Relaxed structures: MoNi2

Films of MoNi2 with (001) faces were cut to different thicknesses. Each has the bulk's composition, and bare surfaces. Indices refer to the conventional cell of the ordered crystal (Cmcm). On the hexagonal axes of the simpler crystal in which Ni and Mo aren't told apart, (001) is of the type {0001}. The in-plane lattice was held at the bulk's, and all atoms relaxed.

MoNi2 (Cmcm), relaxed in PBEsol (VASP):
{"group": "Cmcm", "cell": {"a": 7.663, "b": 4.464, "c": 4.166}, "sites": [["Mo", "4c", 0, 0.1904, 0.25], ["Ni", "8g", 0.1719, 0.3297, 0.75]]}

The (001) surface of MoNi2 (Cmcm), 4.2 Å film, relaxed in r2SCAN (VASP):
6
Lattice="4.4513 0.0039 0 -2.1929 3.8737 0 0 0 15.0831" pbc="T T F"
Ni 2.612 1.905 6.541
Ni 0.368 3.212 6.541
Mo 0.357 0.612 6.566
Ni 1.89 0.666 8.542
Ni -0.354 1.973 8.542
Mo 1.902 3.265 8.517

The (001) surface of MoNi2 (Cmcm), 4.2 Å film, relaxed in PBEsol (VASP):
6
Lattice="4.4342 0.0005 0 -2.1874 3.8571 0 0 0 15.0831" pbc="T T F"
Ni 2.603 1.898 6.544
Ni 0.367 3.201 6.544
Mo 0.36 0.618 6.57
Ni 1.88 0.657 8.539
Ni -0.356 1.959 8.539
Mo 1.887 3.24 8.513

The (001) surface of MoNi2 (Cmcm), 6.2 Å film, relaxed in r2SCAN (VASP):
9
Lattice="4.4513 0.0039 0 -2.1929 3.8737 0 0 0 17.1662" pbc="T T F"
Ni 2.648 1.942 6.538
Ni 0.382 3.261 6.538
Mo 0.404 0.694 6.55
Ni 1.874 0.646 8.583
Ni -0.363 1.949 8.583
Mo 1.854 3.183 8.583
Mo 0.404 0.694 10.616
Ni 2.648 1.942 10.628
Ni 0.382 3.261 10.628

The (001) surface of MoNi2 (Cmcm), 6.2 Å film, relaxed in PBEsol (VASP):
9
Lattice="4.4342 0.0005 0 -2.1874 3.8571 0 0 0 17.1662" pbc="T T F"
Ni 2.636 1.933 6.547
Ni 0.381 3.246 6.547
Mo 0.402 0.691 6.562
Ni 1.864 0.64 8.583
Ni -0.363 1.937 8.583
Mo 1.842 3.163 8.583
Mo 0.402 0.691 10.604
Ni 2.636 1.933 10.619
Ni 0.381 3.246 10.619

The (001) surface of MoNi2 (Cmcm), 8.3 Å film, relaxed in r2SCAN (VASP):
12
Lattice="4.4513 0.0039 0 -2.1929 3.8737 0 0 0 19.2494" pbc="T T F"
Mo 0.342 0.587 6.544
Ni 2.589 1.831 6.521
Ni 0.315 3.155 6.521
Mo 1.82 3.125 8.534
Ni 1.857 0.588 8.58
Ni -0.405 1.905 8.58
Mo 0.438 0.753 10.715
Ni 2.663 1.972 10.669
Ni 0.401 3.29 10.669
Ni 1.943 0.722 12.729
Ni -0.331 2.047 12.729
Mo 1.916 3.29 12.705

The (001) surface of MoNi2 (Cmcm), 8.3 Å film, relaxed in PBEsol (VASP):
12
Lattice="4.4342 0.0005 0 -2.1874 3.8571 0 0 0 19.2494" pbc="T T F"
Ni 2.586 1.84 6.536
Ni 0.324 3.157 6.536
Mo 0.351 0.603 6.561
Mo 1.814 3.115 8.545
Ni 1.852 0.59 8.586
Ni -0.4 1.902 8.586
Mo 0.433 0.743 10.704
Ni 2.647 1.956 10.664
Ni 0.395 3.267 10.664
Ni 1.923 0.7 12.714
Ni -0.34 2.018 12.714
Mo 1.896 3.255 12.688

The (001) surface of MoNi2 (Cmcm), 10.4 Å film, relaxed in r2SCAN (VASP):
15
Lattice="4.4513 0.0039 0 -2.1929 3.8737 0 0 0 21.3325" pbc="T T F"
Mo 0.389 0.668 6.544
Ni 2.632 1.912 6.511
Ni 0.365 3.233 6.511
Mo 1.847 3.171 8.537
Ni 1.888 0.637 8.572
Ni -0.377 1.957 8.572
Mo 0.451 0.774 10.666
Ni 2.671 1.973 10.666
Ni 0.398 3.297 10.666
Ni 1.888 0.637 12.761
Ni -0.377 1.957 12.761
Mo 1.847 3.171 12.796
Mo 0.389 0.668 14.789
Ni 2.632 1.912 14.822
Ni 0.365 3.233 14.822

The (001) surface of MoNi2 (Cmcm), 10.4 Å film, relaxed in PBEsol (VASP):
15
Lattice="4.4342 0.0005 0 -2.1874 3.8571 0 0 0 21.3325" pbc="T T F"
Ni 2.621 1.907 6.532
Ni 0.366 3.22 6.532
Mo 0.389 0.669 6.564
Ni 1.877 0.631 8.582
Ni -0.377 1.944 8.582
Mo 1.836 3.153 8.551
Mo 0.446 0.765 10.666
Ni 2.656 1.962 10.666
Ni 0.396 3.278 10.666
Ni 1.877 0.631 12.75
Ni -0.377 1.944 12.75
Mo 1.836 3.153 12.782
Mo 0.389 0.669 14.768
Ni 2.621 1.907 14.8
Ni 0.366 3.22 14.8
